Relaxed structures: HfSn3Se8

In HfSn3Se8 at 1 GPa, every Hf atom was replaced by Si, Ti or Nb. Each began in the structure of HfSn3Se8, and the atoms and the lattice relaxed at 1 GPa within its symmetry.

HfSn3Se8 (Cmmm), at 1 GPa, relaxed in PBE (CP2K):
{"group": "Cmmm", "cell": {"a": 10.547, "b": 11.368, "c": 5.296}, "sites": [["Hf", "2c", 0, 0.5, 0.5], ["Se", "4i", 0, 0.1266, 0], ["Se", "4i", 0, 0.3843, 0], ["Se", "8q", 0.2266, 0.379, 0.5], ["Sn", "2d", 0, 0, 0.5], ["Sn", "4e", 0.25, 0.25, 0]]}

SiSn3Se8 (Cmmm), at 1 GPa, relaxed in PBEsol (GPAW):
{"group": "Cmmm", "cell": {"a": 10.363, "b": 10.776, "c": 5.324}, "sites": [["Se", "4i", 0, 0.123, 0], ["Se", "4i", 0, 0.3836, 0], ["Se", "8q", 0.235, 0.3773, 0.5], ["Si", "2c", 0, 0.5, 0.5], ["Sn", "2d", 0, 0, 0.5], ["Sn", "4e", 0.25, 0.25, 0]]}

SiSn3Se8 (Cmmm), at 1 GPa, relaxed in PBE (CP2K):
{"group": "Cmmm", "cell": {"a": 10.732, "b": 10.917, "c": 5.463}, "sites": [["Se", "4i", 0, 0.1223, 0], ["Se", "4i", 0, 0.384, 0], ["Se", "8q", 0.2343, 0.38, 0.5], ["Si", "2c", 0, 0.5, 0.5], ["Sn", "2d", 0, 0, 0.5], ["Sn", "4e", 0.25, 0.25, 0]]}

TiSn3Se8 (Cmmm), at 1 GPa, relaxed in PBEsol (GPAW) (doubtful: the cells may differ in a second way, such as a distortion that only some of them made, so their differences needn't come from the stated change):
{"group": "Cmmm", "cell": {"a": 9.662, "b": 13.397, "c": 4.513}, "sites": [["Se", "4i", 0, 0.1552, 0], ["Se", "4i", 0, 0.4083, 0], ["Se", "8q", 0.2071, 0.3742, 0.5], ["Sn", "2d", 0, 0, 0.5], ["Sn", "4e", 0.25, 0.25, 0], ["Ti", "2c", 0, 0.5, 0.5]]}

TiSn3Se8 (Cmmm), at 1 GPa, relaxed in PBE (CP2K) (doubtful: the cells may differ in a second way, such as a distortion that only some of them made, so their differences needn't come from the stated change):
{"group": "Cmmm", "cell": {"a": 9.94, "b": 13.734, "c": 4.592}, "sites": [["Se", "4i", 0, 0.1546, 0], ["Se", "4i", 0, 0.4099, 0], ["Se", "8q", 0.2056, 0.3762, 0.5], ["Sn", "2d", 0, 0, 0.5], ["Sn", "4e", 0.25, 0.25, 0], ["Ti", "2c", 0, 0.5, 0.5]]}

NbSn3Se8 (Cmmm), at 1 GPa, relaxed in PBEsol (GPAW) (doubtful: the cells may differ in a second way, such as a distortion that only some of them made, so their differences needn't come from the stated change):
{"group": "Cmmm", "cell": {"a": 9.584, "b": 13.344, "c": 4.624}, "sites": [["Nb", "2c", 0, 0.5, 0.5], ["Se", "4i", 0, 0.1509, 0], ["Se", "4i", 0, 0.406, 0], ["Se", "8q", 0.2085, 0.3725, 0.5], ["Sn", "2d", 0, 0, 0.5], ["Sn", "4e", 0.25, 0.25, 0]]}

NbSn3Se8 (Cmmm), at 1 GPa, relaxed in PBE (CP2K) (doubtful: the cells may differ in a second way, such as a distortion that only some of them made, so their differences needn't come from the stated change):
{"group": "Cmmm", "cell": {"a": 9.84, "b": 13.713, "c": 4.714}, "sites": [["Nb", "2c", 0, 0.5, 0.5], ["Se", "4i", 0, 0.1502, 0], ["Se", "4i", 0, 0.4075, 0], ["Se", "8q", 0.2058, 0.3735, 0.5], ["Sn", "2d", 0, 0, 0.5], ["Sn", "4e", 0.25, 0.25, 0]]}
